RbK3AuICl2 (Pm)

RbK3AuICl2 was modelled from Rb4AuICl2 (P2/m) by replacing 75% of the Rb by K in an ordered pattern.

How was it computed?
Our DFT code relaxed the cell in r2SCAN, with our DFT code's soft PAW datasets, plane waves to 500 eV, Gaussian smearing of 0.02 eV. A copy was also relaxed with PBEsol (our DFT code) and the machine-learned potential MACE-MPA-0.

Computing times, on virtual CPUs of a shared AMD EPYC server
Method | k-points | One run
r2SCAN (our DFT code) | 3×6×3 | 87 s on 1 CPU
PBEsol (our DFT code) | 3×6×3 | 52 s on 1 CPU
HSE06 (VASP) | 2×3×2 | not given
MACE-MPA-0 | n/a | under 1 s on 1 CPU
One run is the wall time to compute the 8-atom cell from scratch, at fixed geometry with those k-points, plus any analysis of its bands, orbitals and charges, which differs between methods.

Spin-orbit coupling is left out of the properties listed below, though the crystal holds I. The formation energy's elemental references include the I2 molecule.

What does the calculation predict?
Property | r2SCAN | PBEsol | MACE-MPA-0
Band gap (eV) | 3.44 | 3.08 | n/a
Formation energy (eV/atom) | −1.615 | −1.396 | −1.486
Volume per atom (Å³) | 37.21 | 36.09 | 38.51
Mean static permittivity | 5.6 | 6.1 | n/a
Bulk modulus (GPa) | n/a | 15 | 15
Harmonic-mean electron mass (m_e) | 0.603 | 0.589 | n/a

In r2SCAN the gap is direct; the valence edge is mainly Au s; the conduction edge is mainly K s and Au p.

What is known of its stability?
At 0 K, r2SCAN finds no imaginary vibration at the zone centre. Its r2SCAN energy of mixing from Rb4AuICl2 and K4AuICl2 in the P2/m structure is +5 meV/atom.

Where are the atoms?
The crystal is monoclinic (Pm). Its primitive cell in POSCAR format:
RbK3AuICl2
1.0
8.116 0 0.0183
0 4.6981 0
-2.6759 0 7.8005
Cl Rb K I Au
2 1 3 1 1
Direct
0.9915 0.5 0.4914
0.5041 0 0.4968
0.2347 0 0.7259
0.7649 0 0.2776
0.2512 0.5 0.2691
0.7474 0.5 0.7271
0.5108 0.5 0.0088
0.9954 0 0.0033